Relaxed structures: CdZn7O8

In CdZn7O8, every O atom was replaced by S or Te. Each began in the structure of CdZn7O8, and the atoms and the lattice relaxed within its symmetry.

CdZn7O8 (P3m1), relaxed in r2SCAN (our DFT code):
{"group": "P3m1", "cell": {"a": 3.265, "c": 21.319}, "sites": [["Cd", "1b", "1/3", "2/3", 0.5032], ["O", "1b", "1/3", "2/3", 0.0928], ["O", "1b", "1/3", "2/3", 0.3357], ["O", "1b", "1/3", "2/3", 0.607], ["O", "1b", "1/3", "2/3", 0.8499], ["O", "1c", "2/3", "1/3", 0.2142], ["O", "1c", "2/3", "1/3", 0.456], ["O", "1c", "2/3", "1/3", 0.7285], ["O", "1c", "2/3", "1/3", 0.9713], ["Zn", "1b", "1/3", "2/3", 0.0003], ["Zn", "1b", "1/3", "2/3", 0.2433], ["Zn", "1b", "1/3", "2/3", 0.7574], ["Zn", "1c", "2/3", "1/3", 0.1218], ["Zn", "1c", "2/3", "1/3", 0.3646], ["Zn", "1c", "2/3", "1/3", 0.636], ["Zn", "1c", "2/3", "1/3", 0.8789]]}

CdZn7O8 (P3m1), relaxed in r2SCAN+D3(BJ) (our DFT code):
{"group": "P3m1", "cell": {"a": 3.253, "c": 21.256}, "sites": [["Cd", "1b", "1/3", "2/3", 0.5034], ["O", "1b", "1/3", "2/3", 0.0927], ["O", "1b", "1/3", "2/3", 0.3356], ["O", "1b", "1/3", "2/3", 0.6071], ["O", "1b", "1/3", "2/3", 0.8499], ["O", "1c", "2/3", "1/3", 0.2142], ["O", "1c", "2/3", "1/3", 0.4559], ["O", "1c", "2/3", "1/3", 0.7285], ["O", "1c", "2/3", "1/3", 0.9713], ["Zn", "1b", "1/3", "2/3", 0.0003], ["Zn", "1b", "1/3", "2/3", 0.2432], ["Zn", "1b", "1/3", "2/3", 0.7574], ["Zn", "1c", "2/3", "1/3", 0.1217], ["Zn", "1c", "2/3", "1/3", 0.3646], ["Zn", "1c", "2/3", "1/3", 0.636], ["Zn", "1c", "2/3", "1/3", 0.8789]]}

CdZn7O8 (P3m1), relaxed in WC (SIESTA):
{"group": "P3m1", "cell": {"a": 3.266, "c": 21.238}, "sites": [["Cd", "1b", "1/3", "2/3", 0.5034], ["O", "1b", "1/3", "2/3", 0.0928], ["O", "1b", "1/3", "2/3", 0.3354], ["O", "1b", "1/3", "2/3", 0.6074], ["O", "1b", "1/3", "2/3", 0.8502], ["O", "1c", "2/3", "1/3", 0.2141], ["O", "1c", "2/3", "1/3", 0.456], ["O", "1c", "2/3", "1/3", 0.729], ["O", "1c", "2/3", "1/3", 0.9715], ["Zn", "1b", "1/3", "2/3", 0.0001], ["Zn", "1b", "1/3", "2/3", 0.2428], ["Zn", "1b", "1/3", "2/3", 0.7575], ["Zn", "1c", "2/3", "1/3", 0.1214], ["Zn", "1c", "2/3", "1/3", 0.3641], ["Zn", "1c", "2/3", "1/3", 0.6362], ["Zn", "1c", "2/3", "1/3", 0.8788]]}

CdZn7S8 (P3m1), relaxed in r2SCAN (our DFT code):
{"group": "P3m1", "cell": {"a": 3.841, "c": 25.364}, "sites": [["Cd", "1b", "1/3", "2/3", 0.5032], ["S", "1b", "1/3", "2/3", 0.0929], ["S", "1b", "1/3", "2/3", 0.3379], ["S", "1b", "1/3", "2/3", 0.6028], ["S", "1b", "1/3", "2/3", 0.8479], ["S", "1c", "2/3", "1/3", 0.2154], ["S", "1c", "2/3", "1/3", 0.4596], ["S", "1c", "2/3", "1/3", 0.7254], ["S", "1c", "2/3", "1/3", 0.9704], ["Zn", "1b", "1/3", "2/3", 0.0008], ["Zn", "1b", "1/3", "2/3", 0.2458], ["Zn", "1b", "1/3", "2/3", 0.7558], ["Zn", "1c", "2/3", "1/3", 0.1233], ["Zn", "1c", "2/3", "1/3", 0.368], ["Zn", "1c", "2/3", "1/3", 0.6333], ["Zn", "1c", "2/3", "1/3", 0.8783]]}

CdZn7S8 (P3m1), relaxed in r2SCAN+D3(BJ) (our DFT code):
{"group": "P3m1", "cell": {"a": 3.82, "c": 25.248}, "sites": [["Cd", "1b", "1/3", "2/3", 0.5034], ["S", "1b", "1/3", "2/3", 0.0928], ["S", "1b", "1/3", "2/3", 0.3378], ["S", "1b", "1/3", "2/3", 0.6029], ["S", "1b", "1/3", "2/3", 0.8479], ["S", "1c", "2/3", "1/3", 0.2153], ["S", "1c", "2/3", "1/3", 0.4595], ["S", "1c", "2/3", "1/3", 0.7255], ["S", "1c", "2/3", "1/3", 0.9704], ["Zn", "1b", "1/3", "2/3", 0.0008], ["Zn", "1b", "1/3", "2/3", 0.2457], ["Zn", "1b", "1/3", "2/3", 0.7559], ["Zn", "1c", "2/3", "1/3", 0.1232], ["Zn", "1c", "2/3", "1/3", 0.3679], ["Zn", "1c", "2/3", "1/3", 0.6334], ["Zn", "1c", "2/3", "1/3", 0.8783]]}

CdZn7S8 (P3m1), relaxed in WC (SIESTA):
{"group": "P3m1", "cell": {"a": 3.841, "c": 25.349}, "sites": [["Cd", "1b", "1/3", "2/3", 0.5031], ["S", "1b", "1/3", "2/3", 0.0929], ["S", "1b", "1/3", "2/3", 0.3382], ["S", "1b", "1/3", "2/3", 0.6023], ["S", "1b", "1/3", "2/3", 0.8478], ["S", "1c", "2/3", "1/3", 0.2156], ["S", "1c", "2/3", "1/3", 0.4603], ["S", "1c", "2/3", "1/3", 0.7252], ["S", "1c", "2/3", "1/3", 0.9703], ["Zn", "1b", "1/3", "2/3", 0.0007], ["Zn", "1b", "1/3", "2/3", 0.246], ["Zn", "1b", "1/3", "2/3", 0.7556], ["Zn", "1c", "2/3", "1/3", 0.1233], ["Zn", "1c", "2/3", "1/3", 0.3684], ["Zn", "1c", "2/3", "1/3", 0.6329], ["Zn", "1c", "2/3", "1/3", 0.8781]]}

CdZn7Te8 (P3m1), relaxed in r2SCAN+D3(BJ) (our DFT code):
{"group": "P3m1", "cell": {"a": 4.318, "c": 28.573}, "sites": [["Cd", "1b", "1/3", "2/3", 0.5031], ["Te", "1b", "1/3", "2/3", 0.0931], ["Te", "1b", "1/3", "2/3", 0.3392], ["Te", "1b", "1/3", "2/3", 0.601], ["Te", "1b", "1/3", "2/3", 0.847], ["Te", "1c", "2/3", "1/3", 0.2161], ["Te", "1c", "2/3", "1/3", 0.4616], ["Te", "1c", "2/3", "1/3", 0.724], ["Te", "1c", "2/3", "1/3", 0.9701], ["Zn", "1b", "1/3", "2/3", 0.0008], ["Zn", "1b", "1/3", "2/3", 0.2469], ["Zn", "1b", "1/3", "2/3", 0.7547], ["Zn", "1c", "2/3", "1/3", 0.1239], ["Zn", "1c", "2/3", "1/3", 0.3697], ["Zn", "1c", "2/3", "1/3", 0.6316], ["Zn", "1c", "2/3", "1/3", 0.8778]]}
